Relaxed structures: Fe4Ni

Films of Fe4Ni with (100) faces were cut to different thicknesses. Each has the bulk's composition, and bare surfaces. Indices refer to the conventional cell of the ordered crystal (C2/m). On the cubic axes of the simpler crystal in which Fe and Ni aren't told apart, (100) is of the type {211}. The in-plane lattice was held at the bulk's, and all atoms relaxed.

Fe4Ni (C2/m), spin-polarized, relaxed in PBEsol (GPAW):
{"group": "C2/m", "cell": {"a": 11.612, "b": 3.976, "c": 2.429, "beta": 97.72}, "sites": [["Fe", "4i", 0.0998, 0.5, 0.9139], ["Fe", "4i", 0.2013, 0, 0.2988], ["Ni", "2c", 0, 0, 0.5]]}

The (100) surface of Fe4Ni (C2/m), 5.7 Å film, spin-polarized, relaxed in PBEsol (GPAW):
5
Lattice="3.9757 0 0 0 2.4292 0 0 0 17.6172" pbc="T T F"
Fe 1.988 0.42 6.471
Fe 0 1.637 7.572
Ni 1.988 0.433 8.809
Fe 0 1.658 10.045
Fe 1.988 0.446 11.146
